Ba2InTe4 (P21/m)

The starting structure is a calculated one from the Alexandria database (agm003448093).

We optimised the atoms and lattice with plane-wave r2SCAN in our DFT code, keeping the symmetry. For comparison we relaxed it with PBEsol (our DFT code) and the machine-learned potential PET-OMat-S.

Computing times, on virtual CPUs of a shared AMD EPYC server
Method | k-points | One run
r2SCAN (our DFT code) | 4×5×3 | 73 s on 2 CPUs
r2SCAN (GPAW) | 4×5×3 | not given
PBEsol (our DFT code) | 4×5×3 | 78 s on 1 CPU
SCAN+rVV10 (VASP) | 4×5×3 | not given
r2SCAN+SOC (our DFT code) | 4×5×3 | 65 s on 6 CPUs
HSE06 (our DFT code) | 4×5×3 | 1.8 min on 8 CPUs
HISS (our DFT code) | 4×5×3 | 68 s on 8 CPUs
PET-OMat-S | n/a | under 1 s on 1 CPU
One run is the wall time to compute the 14-atom cell from scratch, at fixed geometry with those k-points, plus any analysis of its bands, orbitals and charges, which differs between methods.

The density of states is a broadened average over interpolated bands, and can be 20% or more from the value at the Fermi level itself.

Formation energy (eV/atom): r2SCAN gives −1.358, PBEsol gives −1.117, PET-OMat-S gives −1.136
Volume per atom (Å³): r2SCAN gives 38.87, PBEsol gives 36.55, PET-OMat-S gives 39.51
Bulk modulus (GPa): PBEsol gives 28, PET-OMat-S gives 23
Density of states within 0.4 eV of E_F (states/eV per atom): r2SCAN gives 0.07, PBEsol gives 0.08
Shear modulus (GPa): PBEsol gives 14, PET-OMat-S gives 13
Debye temperature from elasticity (K): PBEsol gives 154, PET-OMat-S gives 149

It has no band gap in r2SCAN, and the states at the Fermi level are mainly Te p. It has none in HSE06 or HISS either.

At 0 K, PBEsol finds no imaginary vibration at the zone centre, though PET-OMat-S finds it unstable, with imaginary vibration in a supercell of 56 atoms (down to 55i cm⁻¹).

The crystal is monoclinic (P21/m). Its primitive cell in POSCAR format:
Ba2InTe4
1.0
8.3711 0 -0.0021
0 6.8363 0
-2.9827 0 9.509
In Te Ba
2 8 4
Direct
0.7645 0.75 0.8158
0.2355 0.25 0.1842
0.9202 0.75 0.1002
0.0798 0.25 0.8998
0.9231 0.75 0.6108
0.0769 0.25 0.3892
0.4911 0.0145 0.743
0.5089 0.9855 0.257
0.5089 0.5145 0.257
0.4911 0.4855 0.743
0.2371 0.75 0.4366
0.7629 0.25 0.5634
0.2508 0.75 0.9354
0.7492 0.25 0.0646